Relaxed structures: KNbO3

One point defect at a time was put into KNbO3: O vacancy (5-fold site); Nb vacancy; H interstitial. The perfect cell has 30 atoms. Its lattice was held, and the atoms relaxed.

A neutral O vacancy (5-fold site) in KNbO3 (Amm2), 30-atom cell, spin-polarized, relaxed in r2SCAN (VASP):
29
Lattice="-3.9673 0 5.7399 -3.9673 0 -5.7399 0 -8.5715 2.8699" pbc="T T T"
O -3.928 -4.286 -4.183
O -3.87 -1.39 -4.22
K -5.951 -0.002 -2.784
Nb -3.965 -2.872 -2.748
O -3.86 -7.184 -1.351
O -3.967 -4.286 -1.313
O -4.075 -1.388 -1.275
O -5.951 -5.763 0.05
Nb -3.97 -5.699 0.122
K -5.951 -2.921 0.117
K -1.984 -2.897 0.125
Nb -3.879 0 0.122
O -1.984 0 0.121
Nb -0.088 0 0.122
K -1.984 -8.57 0.157
O -1.984 -5.735 0.189
O -4.065 -1.39 1.52
O -4.065 -7.182 1.594
O -4.007 -4.286 1.557
O -1.984 -2.837 2.925
K -5.951 -5.651 2.997
K -1.984 -5.675 2.988
Nb -3.969 -2.872 2.991
O -5.951 -2.809 3.063
O -4.075 -7.184 4.389
O -3.968 -4.286 4.427
O -3.86 -1.388 4.465
Nb -3.965 -5.699 5.862
O -3.869 -7.182 7.334

A neutral Nb vacancy in KNbO3 (Amm2), 30-atom cell, spin-polarized, relaxed in r2SCAN (VASP):
29
Lattice="-3.9673 0 5.7399 -3.9673 0 -5.7399 0 -8.5715 2.8699" pbc="T T T"
O -3.907 -4.299 -4.116
O -3.873 -1.427 -4.093
Nb -3.95 -2.96 -2.95
O -3.902 -7.127 -1.291
O -3.961 -4.234 -1.221
O -4.578 -0.009 -0.921
Nb -4.011 -5.678 -0.047
O -1.874 -0.099 0.02
Nb -0.124 -0.037 -0.018
K -5.909 -2.838 0.105
K -2.041 -2.828 0.147
O -5.908 -5.756 0.163
O -2.043 -5.756 0.292
O -4.067 -7.355 1.644
O -3.991 -4.423 1.702
O -4.015 -1.694 1.686
K -2.21 -0.052 2.649
O -5.62 -8.55 2.8
K -5.879 -0.031 2.866
K -2.119 -5.905 2.978
K -5.912 -5.802 2.97
Nb -3.979 -2.938 2.954
O -1.887 -2.847 3.113
O -6.011 -2.824 3.227
O -4.032 -7.074 4.535
O -3.843 -1.463 4.493
O -3.979 -4.309 4.593
Nb -4.033 -5.802 5.758
O -3.893 -7.163 7.363

A neutral Nb vacancy in KNbO3 (Amm2), 30-atom cell, spin-polarized, relaxed in PBEsol (VASP) (doubtful: it relaxed to a cell whose proportions differ from the given one's by over 8%):
29
Lattice="-3.963 0 5.698 -3.963 0 -5.698 0 -8.5221 2.849" pbc="T T T"
O -3.898 -4.281 -4.088
O -3.864 -1.412 -4.063
Nb -3.946 -2.949 -2.912
O -3.895 -7.1 -1.278
O -3.953 -4.2 -1.207
Nb -4.009 -5.647 -0.018
O -1.867 -0.097 0.004
Nb -0.112 -0.035 0.002
O -5.908 -5.724 0.149
K -5.907 -2.832 0.11
K -2.033 -2.819 0.152
O -2.035 -5.727 0.288
O -4.077 -7.259 1.647
O -3.984 -4.413 1.685
O -4.013 -1.692 1.652
O -4.599 -8.499 1.89
K -2.226 -0.063 2.605
O -5.615 -8.505 2.772
Nb -3.975 -2.916 2.948
K -5.869 -0.034 2.852
K -2.112 -5.868 2.967
K -5.913 -5.758 2.965
O -1.887 -2.834 3.084
O -5.999 -2.807 3.204
O -4.031 -7.051 4.493
O -3.831 -1.462 4.454
O -3.971 -4.283 4.555
Nb -4.03 -5.78 5.724
O -3.872 -7.115 7.311

A neutral H interstitial in KNbO3 (Amm2), 30-atom cell, relaxed in r2SCAN (VASP):
31
Lattice="-3.9673 0 5.7399 -3.9673 0 -5.7399 0 -8.5715 2.8699" pbc="T T T"
O -3.967 -4.221 -4.133
O -3.967 -1.347 -4.089
H -3.967 -0.66 -3.41
Nb -3.967 -8.466 -2.882
Nb -3.967 -3.01 -2.633
O -3.967 -4.295 -1.265
O -3.967 -1.388 -1.296
O -3.967 -7.151 -1.245
Nb -3.967 -0.034 0.114
Nb -3.967 -5.798 0.183
O -5.951 -5.684 0.158
O -1.983 -5.684 0.158
K -5.978 -2.826 0.164
K -1.956 -2.826 0.164
O -3.967 -7.133 1.585
O -3.967 -4.253 1.604
O -3.967 -1.409 1.577
Nb -3.967 -2.86 2.948
O -5.95 -8.526 3.006
O -1.985 -8.526 3.006
K -5.942 -5.714 3.004
K -1.993 -5.714 3.004
O -5.95 -2.844 3.048
O -1.985 -2.844 3.048
O -3.967 -7.092 4.465
O -3.967 -4.249 4.454
O -3.967 -1.368 4.483
Nb -3.967 -5.649 5.773
K -5.839 -8.529 5.874
K -2.096 -8.529 5.874
O -3.967 -7.086 7.32

A neutral H interstitial in KNbO3 (Amm2), 30-atom cell, relaxed in PBEsol (VASP) (doubtful: it relaxed to a cell whose proportions differ from the given one's by over 8%):
31
Lattice="-3.963 0 5.698 -3.963 0 -5.698 0 -8.5221 2.849" pbc="T T T"
O -3.963 -4.203 -4.124
O -3.963 -1.343 -4.063
H -3.963 -0.648 -3.371
Nb -3.963 -8.408 -2.839
Nb -3.963 -2.973 -2.608
O -3.963 -4.281 -1.259
O -3.963 -1.392 -1.306
O -3.963 -7.128 -1.247
Nb -3.963 -0.014 0.128
O -5.946 -5.657 0.15
Nb -3.963 -5.739 0.196
O -1.98 -5.657 0.15
K -5.966 -2.805 0.167
K -1.96 -2.805 0.167
O -3.963 -7.096 1.575
O -3.963 -4.242 1.577
O -3.963 -1.402 1.564
O -5.945 -8.485 2.975
O -1.981 -8.485 2.975
K -5.935 -5.675 2.989
K -1.991 -5.675 2.989
O -5.944 -2.836 3.019
Nb -3.963 -2.828 2.95
O -1.982 -2.836 3.019
O -3.963 -7.068 4.42
O -3.963 -4.225 4.413
O -3.963 -1.377 4.44
K -5.83 -8.473 5.838
K -2.096 -8.473 5.838
Nb -3.963 -5.607 5.755
O -3.963 -7.04 7.262
